Relaxed structures: In2GaP2As

The amount of Si in In2GaP2As was varied, by putting it in place of one As atom (next to 3 Ga and 1 In) in cells of 36 and 24 atoms. In each cell the atoms and the lattice relaxed.

Si substituting for As (next to 3 Ga and 1 In) in In2GaP2As (P3m1), 16.7% Si, relaxed in PBEsol (VASP):
{"group": "P31m", "cell": {"a": 7.061, "c": 20.345}, "sites": [["As", "2b", "1/3", "2/3", 0.8681], ["As", "3c", 0, 0.6693, 0.0495], ["Ga", "3c", 0, 0.666, 0.17], ["Ga", "3c", 0, 0.675, 0.8304], ["In", "1a", 0, 0, 0.33], ["In", "1a", 0, 0, 0.6698], ["In", "1a", 0, 0, 0.9933], ["In", "2b", "1/3", "2/3", 0.3305], ["In", "2b", "1/3", "2/3", 0.6686], ["In", "2b", "1/3", "2/3", 0.9969], ["In", "3c", 0, 0.6673, 0.4997], ["P", "1a", 0, 0, 0.2042], ["P", "1a", 0, 0, 0.5445], ["P", "2b", "1/3", "2/3", 0.2047], ["P", "2b", "1/3", "2/3", 0.5437], ["P", "3c", 0, 0.6651, 0.7138], ["P", "3c", 0, 0.667, 0.3747], ["Si", "1a", 0, 0, 0.8686]]}

Si substituting for As (next to 3 Ga and 1 In) in In2GaP2As (P3m1), 25% Si, relaxed in PBEsol (VASP):
24
Lattice="4.0726 0 0 -2.0363 -3.527 0 0 0 -40.7502" pbc="T T T"
In 2.036 -1.176 -40.704
As 2.036 -1.176 -38.081
Ga 0 -2.351 -37.275
P 0 -2.351 -34.92
In 2.036 -1.176 -34.009
P 2.036 -1.176 -31.478
In 0 -2.351 -30.567
P 0 -2.351 -28.037
In 2.036 -1.176 -27.122
P 2.036 -1.176 -24.575
Ga 0 -2.351 -23.864
As 0 -2.351 -21.422
In 2.036 -1.176 -20.268
Si 2.036 -1.176 -17.7
Ga 0 -2.351 -16.889
P 0 -2.351 -14.526
In 2.036 -1.176 -13.606
P 2.036 -1.176 -11.055
In 0 -2.351 -10.162
P 0 -2.351 -7.611
In 2.036 -1.176 -6.715
P 2.036 -1.176 -4.15
Ga 0 -2.351 -3.458
As 0 -2.351 -0.998
